Relaxed structures: TaTiC2

A uniaxial stress strained TaTiC2 along [100]. Positive strain is tensile. Indices refer to the conventional cell of the ordered crystal (P4/mmm). On the cubic axes of the simpler crystal in which Ti and Ta aren't told apart, [100] is of the type <110>. The atoms and the rest of the lattice relaxed, so that the only stress is the imposed one.

TaTiC2 (P4/mmm), +0.8% uniaxial strain along [100], relaxed in PBEsol (VASP):
{"group": "Pmmm", "cell": {"a": 3.094, "b": 3.126, "c": 4.355}, "sites": [["C", "1c", 0, 0, 0.5], ["C", "1f", 0.5, 0.5, 0], ["Ta", "1h", 0.5, 0.5, 0.5], ["Ti", "1a", 0, 0, 0]]}

TaTiC2 (P4/mmm), +1.6% uniaxial strain along [100], relaxed in PBEsol (VASP):
{"group": "Pmmm", "cell": {"a": 3.087, "b": 3.151, "c": 4.35}, "sites": [["C", "1c", 0, 0, 0.5], ["C", "1f", 0.5, 0.5, 0], ["Ta", "1h", 0.5, 0.5, 0.5], ["Ti", "1a", 0, 0, 0]]}

TaTiC2 (P4/mmm), +2.4% uniaxial strain along [100], relaxed in PBEsol (VASP):
{"group": "Pmmm", "cell": {"a": 3.08, "b": 3.175, "c": 4.345}, "sites": [["C", "1c", 0, 0, 0.5], ["C", "1f", 0.5, 0.5, 0], ["Ta", "1h", 0.5, 0.5, 0.5], ["Ti", "1a", 0, 0, 0]]}

TaTiC2 (P4/mmm), +2.4% uniaxial strain along [100], other dimensions held, relaxed in PBEsol (VASP):
{"group": "Pmmm", "cell": {"a": 3.101, "b": 3.175, "c": 4.36}, "sites": [["C", "1c", 0, 0, 0.5], ["C", "1f", 0.5, 0.5, 0], ["Ta", "1h", 0.5, 0.5, 0.5], ["Ti", "1a", 0, 0, 0]]}
